Trigonal Y4CuZn2Al from first principles

Y4CuZn2Al was built from Y4PdZn2Al (R-3m) by replacing Pd by Cu.

How was it computed?
r2SCAN: meta-GGA DFT, gave the structure
PBEsol: plane-wave DFT, relaxed for itself

Computing times, on virtual CPUs of a shared AMD EPYC server
Method | k-points | One run
r2SCAN | 9×9×9 | 1.8 min on 1 CPU
PBEsol | 9×9×9 | 56 s on 1 CPU
r2SCAN+D3(BJ) | 9×9×9 | 68 s on 1 CPU
HSE06 | 7×7×7 | 56 s on 8 CPUs
One run is the wall time to compute the 8-atom cell from scratch, at fixed geometry with those k-points, plus any analysis of its bands, orbitals and charges, which differs between methods.

The resistivity is only the part that phonons cause in a perfect, ordered crystal, by the Boltzmann equation with harmonic phonons and no thermal expansion. In tests, half of 74 compounds measured 1.1 to 2 times r2SCAN's value, or 1.2 to 2.1 times PBEsol's, in part from their defects. A quarter measured more, carbides often several times as much, and a few about a third less than was computed. With a mean free path under about 3 nm a real metal's resistivity begins to saturate. That is left out, and may be why PBEsol puts titanium's and vanadium's about 25% high. Vanadium's is 60% high in r2SCAN, which makes its coupling too strong. The mean over directions is the inverse of the mean conductivity, and is near a polycrystal's value.

Where are the atoms?
data_Y4CuZn2Al
_symmetry_space_group_name_H-M 'R-3m'
_symmetry_Int_Tables_number 166
_cell_length_a 5.027
_cell_length_b 5.027
_cell_length_c 24.588
_cell_angle_alpha 90
_cell_angle_beta 90
_cell_angle_gamma 120
loop_
_atom_site_label
_atom_site_fract_x
_atom_site_fract_y
_atom_site_fract_z
Al1 0 0 0.5
Zn1 0 0 0.2465
Y1 0 0 0.121
Y2 0 0 0.3714
Cu1 0 0 0

What does the calculation predict?
Property | Method and value
Formation energy (eV/atom) | r2SCAN gives −0.374, PBEsol gives −0.336
Volume per atom (Å³) | r2SCAN gives 22.42, PBEsol gives 21.64
Resistivity from phonons at 300 K (mean over directions), in μΩ cm | r2SCAN gives 55.3, PBEsol gives 85.0
Bulk modulus (GPa) | PBEsol gives 69

It has no band gap in r2SCAN. It has none in HSE06 either.

What is known of its stability?
At 0 K, r2SCAN finds no imaginary vibration in a supercell of 64 atoms.